Relaxed structures: Cs2CaClI3

In Cs2CaClI3, every Ca atom was replaced by Mg, Sr, Cd or Ba. Each began in the structure of Cs2CaClI3, and the atoms and the lattice relaxed within its symmetry.

Cs2CaClI3 (Immm), relaxed in PBEsol (VASP):
{"group": "Immm", "cell": {"a": 5.332, "b": 6.053, "c": 19.302}, "sites": [["Ca", "2a", 0, 0, 0], ["Cl", "2b", 0, 0.5, 0.5], ["Cs", "4i", 0, 0, 0.3576], ["I", "2d", 0, 0.5, 0], ["I", "4i", 0, 0, 0.1615]]}

Cs2CaClI3 (Immm), relaxed in BEEF-vdW (VASP):
{"group": "Immm", "cell": {"a": 5.473, "b": 6.262, "c": 20.113}, "sites": [["Ca", "2a", 0, 0, 0], ["Cl", "2b", 0, 0.5, 0.5], ["Cs", "4i", 0, 0, 0.3563], ["I", "2d", 0, 0.5, 0], ["I", "4i", 0, 0, 0.1605]]}

Cs2CaClI3 (Immm), relaxed in r2SCAN0 (VASP):
{"group": "Immm", "cell": {"a": 5.391, "b": 6.136, "c": 19.626}, "sites": [["Ca", "2a", 0, 0, 0], ["Cl", "2b", 0, 0.5, 0.5], ["Cs", "4i", 0, 0, 0.3573], ["I", "2d", 0, 0.5, 0], ["I", "4i", 0, 0, 0.161]]}

Cs2MgClI3 (Immm), relaxed in PBEsol (VASP):
{"group": "Immm", "cell": {"a": 5.071, "b": 5.842, "c": 18.965}, "sites": [["Cl", "2b", 0, 0.5, 0.5], ["Cs", "4i", 0, 0, 0.3567], ["I", "2d", 0, 0.5, 0], ["I", "4i", 0, 0, 0.1543], ["Mg", "2a", 0, 0, 0]]}

Cs2MgClI3 (Immm), relaxed in BEEF-vdW (VASP):
{"group": "Immm", "cell": {"a": 5.195, "b": 6.056, "c": 19.65}, "sites": [["Cl", "2b", 0, 0.5, 0.5], ["Cs", "4i", 0, 0, 0.3559], ["I", "2d", 0, 0.5, 0], ["I", "4i", 0, 0, 0.1528], ["Mg", "2a", 0, 0, 0]]}

Cs2SrClI3 (Immm), unstable to distortion according to a learned potential, relaxed in PBEsol (VASP):
{"group": "Immm", "cell": {"a": 5.57, "b": 6.281, "c": 19.458}, "sites": [["Cl", "2b", 0, 0.5, 0.5], ["Cs", "4i", 0, 0, 0.3588], ["I", "2d", 0, 0.5, 0], ["I", "4i", 0, 0, 0.1661], ["Sr", "2a", 0, 0, 0]]}

Cs2SrClI3 (Immm), unstable to distortion according to a learned potential, relaxed in BEEF-vdW (VASP):
{"group": "Immm", "cell": {"a": 5.706, "b": 6.469, "c": 20.281}, "sites": [["Cl", "2b", 0, 0.5, 0.5], ["Cs", "4i", 0, 0, 0.357], ["I", "2d", 0, 0.5, 0], ["I", "4i", 0, 0, 0.165], ["Sr", "2a", 0, 0, 0]]}

Cs2CdClI3 (Immm), relaxed in PBEsol (VASP):
{"group": "Immm", "cell": {"a": 5.389, "b": 5.86, "c": 18.696}, "sites": [["Cd", "2a", 0, 0, 0], ["Cl", "2b", 0, 0.5, 0.5], ["Cs", "4i", 0, 0, 0.3617], ["I", "2d", 0, 0.5, 0], ["I", "4i", 0, 0, 0.1568]]}

Cs2CdClI3 (Immm), relaxed in BEEF-vdW (VASP):
{"group": "Immm", "cell": {"a": 5.598, "b": 6.075, "c": 19.385}, "sites": [["Cd", "2a", 0, 0, 0], ["Cl", "2b", 0, 0.5, 0.5], ["Cs", "4i", 0, 0, 0.3621], ["I", "2d", 0, 0.5, 0], ["I", "4i", 0, 0, 0.1562]]}

Cs2BaClI3 (Immm), unstable to distortion according to a learned potential, relaxed in PBEsol (VASP):
{"group": "Immm", "cell": {"a": 5.834, "b": 6.568, "c": 19.613}, "sites": [["Ba", "2a", 0, 0, 0], ["Cl", "2b", 0, 0.5, 0.5], ["Cs", "4i", 0, 0, 0.3599], ["I", "2d", 0, 0.5, 0], ["I", "4i", 0, 0, 0.1712]]}

Cs2BaClI3 (Immm), unstable to distortion according to a learned potential, relaxed in BEEF-vdW (VASP):
{"group": "Immm", "cell": {"a": 5.965, "b": 6.735, "c": 20.44}, "sites": [["Ba", "2a", 0, 0, 0], ["Cl", "2b", 0, 0.5, 0.5], ["Cs", "4i", 0, 0, 0.3579], ["I", "2d", 0, 0.5, 0], ["I", "4i", 0, 0, 0.1699]]}

Cs2BaClI3 (Immm), unstable to distortion according to a learned potential, relaxed in r2SCAN0 (VASP):
{"group": "Immm", "cell": {"a": 5.898, "b": 6.646, "c": 19.972}, "sites": [["Ba", "2a", 0, 0, 0], ["Cl", "2b", 0, 0.5, 0.5], ["Cs", "4i", 0, 0, 0.3593], ["I", "2d", 0, 0.5, 0], ["I", "4i", 0, 0, 0.1706]]}

Cs2SrClI3 (Immm), held on the lattice of Cs2CaClI3, relaxed in r2SCAN (VASP):
{"group": "Immm", "cell": {"a": 5.403, "b": 6.145, "c": 19.677}, "sites": [["Cl", "2b", 0, 0.5, 0.5], ["Cs", "4i", 0, 0, 0.3572], ["I", "2d", 0, 0.5, 0], ["I", "4i", 0, 0, 0.1666], ["Sr", "2a", 0, 0, 0]]}

Cs2SrClI3 (Immm), held on the lattice of Cs2CaClI3, relaxed in PBEsol (VASP):
{"group": "Immm", "cell": {"a": 5.332, "b": 6.053, "c": 19.301}, "sites": [["Cl", "2b", 0, 0.5, 0.5], ["Cs", "4i", 0, 0, 0.3575], ["I", "2d", 0, 0.5, 0], ["I", "4i", 0, 0, 0.1672], ["Sr", "2a", 0, 0, 0]]}

Cs2SrClI3 (Immm), held on the lattice of Cs2CaClI3, relaxed in BEEF-vdW (VASP):
{"group": "Immm", "cell": {"a": 5.473, "b": 6.262, "c": 20.112}, "sites": [["Cl", "2b", 0, 0.5, 0.5], ["Cs", "4i", 0, 0, 0.3559], ["I", "2d", 0, 0.5, 0], ["I", "4i", 0, 0, 0.1661], ["Sr", "2a", 0, 0, 0]]}
